Relaxed structures: InTe

The crystal structure of InTe was changed from P63/mmc to R3m or rocksalt. The composition was held, and the atoms and the lattice relaxed within each structure's symmetry.

InTe (P63/mmc), relaxed in PBE+D3(BJ) (VASP):
{"group": "P6_3/mmc", "cell": {"a": 4.314, "c": 17.584}, "sites": [["In", "4f", "1/3", "2/3", 0.1707], ["Te", "4f", "1/3", "2/3", 0.5907]]}

InTe (P63/mmc), relaxed in LDA (GPAW):
{"group": "P6_3/mmc", "cell": {"a": 4.241, "c": 17.242}, "sites": [["In", "4f", "1/3", "2/3", 0.1708], ["Te", "4f", "1/3", "2/3", 0.591]]}

InTe (P63/mmc), relaxed in PBE+D3 (CP2K):
{"group": "P6_3/mmc", "cell": {"a": 4.367, "c": 17.783}, "sites": [["In", "4f", "1/3", "2/3", 0.1714], ["Te", "4f", "1/3", "2/3", 0.5934]]}

InTe (R3m), relaxed in PBE+D3(BJ) (VASP):
{"group": "R3m", "cell": {"a": 4.324, "c": 26.066}, "sites": [["In", "3a", 0, 0, 0.0027], ["In", "3a", 0, 0, 0.1097], ["Te", "3a", 0, 0, 0.6155], ["Te", "3a", 0, 0, 0.8298]]}

InTe (R3m), relaxed in LDA (GPAW):
{"group": "R3m", "cell": {"a": 4.253, "c": 25.518}, "sites": [["In", "3a", 0, 0, 0.8903], ["In", "3a", 0, 0, 0.9973], ["Te", "3a", 0, 0, 0.1702], ["Te", "3a", 0, 0, 0.3844]]}

InTe (R3m), relaxed in PBE+D3 (CP2K):
{"group": "R3m", "cell": {"a": 4.373, "c": 26.464}, "sites": [["In", "3a", 0, 0, 0.0034], ["In", "3a", 0, 0, 0.1089], ["Te", "3a", 0, 0, 0.6177], ["Te", "3a", 0, 0, 0.8277]]}

InTe (Fm-3m), relaxed in PBE+D3(BJ) (VASP):
{"group": "Fm-3m", "cell": {"a": 6.186}, "sites": [["In", "4a", 0, 0, 0], ["Te", "4b", 0, 0, 0.5]]}

InTe (Fm-3m), relaxed in r2SCAN+D3(BJ) (VASP):
{"group": "Fm-3m", "cell": {"a": 6.188}, "sites": [["In", "4a", 0, 0, 0], ["Te", "4b", 0, 0, 0.5]]}
